Computed properties of Cs2Rb2Au2HCl (P2/m)

Cs2Rb2Au2HCl was built from Cs4Au2HCl (P2/m) by replacing 50% of the Cs by Rb in an ordered pattern.

The geometry is from HSE06 (our DFT code, 420 eV cutoff) under symmetry constraints. Values from r2SCAN (our DFT code) and the machine-learned potential PET-OMat-S follow a separate relaxation.

Computing times, on virtual CPUs of a shared AMD EPYC server
Method | k-points | One run
HSE06 (our DFT code) | 3×6×3 | 88 s on 2 CPUs
r2SCAN (our DFT code) | 3×6×3 | 48 s on 1 CPU
MS2 (GPAW) | 3×6×3 | not given
LMBJ (VASP) | 3×6×3 | not given
HISS (our DFT code) | 2×3×2 | 60 s on 1 CPU
PET-OMat-S | n/a | under 1 s on 1 CPU
One run is the wall time to compute the 8-atom cell from scratch, at fixed geometry with those k-points, plus any analysis of its bands, orbitals and charges, which differs between methods. Semilocal runs correct the energies, forces and stresses of HISS (our DFT code) for a coarse k-mesh, and a single run's time leaves them out.

The crystal is monoclinic (P2/m). Its primitive cell in JSON:
{"lattice_angstrom": [[8.5252, 0.0, -0.0624], [0.0, 4.8198, 0.0], [-2.8912, 0.0, 8.1763]], "species": ["H", "Cl", "Cs", "Cs", "Rb", "Rb", "Au", "Au"], "fractional": [[0.0, 0.5, 0.5], [0.5, 0.0, 0.5], [0.2277, 0.0, 0.7194], [0.7723, 0.0, 0.2806], [0.2563, 0.5, 0.2689], [0.7437, 0.5, 0.7311], [0.0, 0.0, 0.0], [0.5, 0.5, 0.0]]}

Property | HSE06 | r2SCAN | PET-OMat-S
Band gap (eV) | 2.78 | 2.27 | n/a
Formation energy (eV/atom) | −0.654 | −0.745 | −0.703
Volume per atom (Å³) | 41.89 | 40.09 | 42.04
Bulk modulus (GPa) | n/a | n/a | 10
Harmonic-mean electron mass (m_e) | n/a | 0.664 | n/a
Shear modulus (GPa) | n/a | n/a | 5

In HSE06 the gap is direct.

At 0 K, HSE06 finds a vibration that is very soft or unstable, though r2SCAN finds no imaginary vibration at the zone centre. Its HSE06 energy of mixing from Cs4Au2HCl and Rb4Au2HCl in the P2/m structure is +3 meV/atom.